Crystal record: YbCdSn (P63mc)

This crystal was modelled from YbHgSn (P63mc) by replacing Hg by Cd.

We optimised the atoms and lattice with plane-wave PBEsol in our DFT code, keeping the symmetry. We then ran all-electron LDA (FLEUR) on the result. For comparison we relaxed it with the hybrid HISS (our DFT code) and r2SCAN (our DFT code).

Computing times, on virtual CPUs of a shared AMD EPYC server
Method | k-points | One run
PBEsol (our DFT code) | 9×9×5 | 89 s on 1 CPU
LDA (FLEUR) | 9×9×5 | not given
r2SCAN (our DFT code) | 9×9×5 | 63 s on 1 CPU
HISS (our DFT code) | 7×7×4 | 3.7 min on 8 CPUs
One run is the wall time to compute the 6-atom cell from scratch, at fixed geometry with those k-points, plus any analysis of its bands, orbitals and charges, which differs between methods.

HISS tends to make a metal's bands too wide and its moments too large, so a GGA is often nearer to measurement. HISS is a doubly range-separated hybrid on PBE, with exact exchange only at middle range. The density of states is a broadened average over interpolated bands, and can be 20% or more from the value at the Fermi level itself. A review of the runs doubts the density of states from PBEsol (our DFT code), r2SCAN (our DFT code) and LDA (FLEUR), as the average over energy may be far from the value at the Fermi level itself, and can even change the other way.

The crystal is hexagonal (P63mc). Its primitive cell in extended XYZ format, in Å:
6
Lattice="-2.4074 4.1697 0 -2.4074 -4.1697 0 0 0 7.3661" pbc="T T T"
Sn -2.407 -1.39 5.165
Sn -2.407 1.39 1.482
Yb 0 0 7.275
Yb 0 0 3.592
Cd -2.407 -1.39 2.115
Cd -2.407 1.39 5.798

At 0 K, PBEsol finds no imaginary vibration at the zone centre.

Property | PBEsol | HISS | r2SCAN | LDA
Formation energy (eV/atom) | −0.537 | n/a | −0.577 | n/a
Volume per atom (Å³) | 24.65 | 26.45 | 25.66 | n/a
Bulk modulus (GPa) | 54 | n/a | 52 | n/a
Density of states at E_F (states/eV per atom) | 2.16 | 0.08 | 1.77 | 1.19
Shear modulus (GPa) | 32 | n/a | 31 | n/a
Debye temperature from elasticity (K) | 213 | n/a | 212 | n/a
Highest phonon at Γ (cm⁻¹) | 159 | n/a | 154 | n/a

It has no band gap in PBEsol, and the states at the Fermi level are mainly Yb f. It has none in HISS either. With 11×11×6 k-points in place of 9×9×5, PBEsol gives a density of states at E_F of 2.49 states/eV per atom. The machine-learned potential PET-OMat-S has no result, as it relaxes the parent to another structure.

A sample of this composition has been made, with a cell that fits P-62m (Laha et al., 2020).